Crystal record: U2SbN2 (P-3m1)

U2SbN2 was derived from U2PN2 (P-3m1) by replacing P by Sb.

Our DFT code relaxed the cell in PBEsol, with our DFT code's soft PAW datasets, plane waves to 420 eV, Gaussian smearing of 0.1 eV. A copy was also relaxed with the hybrid HSE06 (our DFT code).

Computing times, on virtual CPUs of a shared AMD EPYC server
Method | k-points | One run
PBEsol (our DFT code) | 12×12×6 | 96 s on 1 CPU
OFR2 (VASP) | 12×12×6 | not given
r2SCAN (our DFT code) | 12×12×6 | 61 s on 2 CPUs
HSE06 (our DFT code) | 10×10×5 | 2.4 min on 16 CPUs
HSE12 (our DFT code) | 10×10×5 | 3.3 min on 16 CPUs
One run is the wall time to compute the 5-atom cell from scratch, at fixed geometry with those k-points, plus any analysis of its bands, orbitals and charges, which differs between methods.

In compounds of U, Np and Pu the orbital moment opposes the spin and is usually the larger, so a spin moment doesn't compare with a measured moment. Several 5f metals to which DFT gives moments, such as δ-Pu and UAl2, really have no magnetic order. Spin-orbit coupling is strong in a 5f shell, and a method leaves it out unless its name or settings say otherwise. PBEsol: Without a Hubbard U, the 5f levels lie too near the Fermi level, and PBEsol's volumes for magnetic 5f compounds are typically 4 to 5% below the measured ones. HSE06: A partly filled 5f shell can settle in one of several states, which need not be the lowest, nor the same in every cell. HSE06 tends to make a metal's bands too wide and its moments too large, so a GGA is often nearer to measurement. The spins were started parallel, and another order may lie lower.

The crystal is trigonal, P-3m1 (No. 164), with a = 3.815 Å, c = 7.138 Å. Its sites are N 2d (2/3, 1/3, 0.381); Sb 1a (0, 0, 0); U 2d (1/3, 2/3, 0.306).

Formation energy (eV/atom): PBEsol gives −1.107, HSE06 gives −1.440
Spin moment per atom (μB): PBEsol gives 0.57, HSE06 gives 0.64
Volume per atom (Å³): PBEsol gives 17.99, HSE06 gives 18.95
Bulk modulus (GPa): PBEsol gives 139

It has no band gap in PBEsol, and the states at the Fermi level are mainly U f. It has none in HSE06 or HSE12 either. LDA in the program VASP disagrees on the spin moment per atom, giving 0.20 μB. The machine-learned potential SevenNet-0 disagrees on the bulk modulus, giving 100 GPa.

At 0 K, PBEsol finds no imaginary vibration at the zone centre.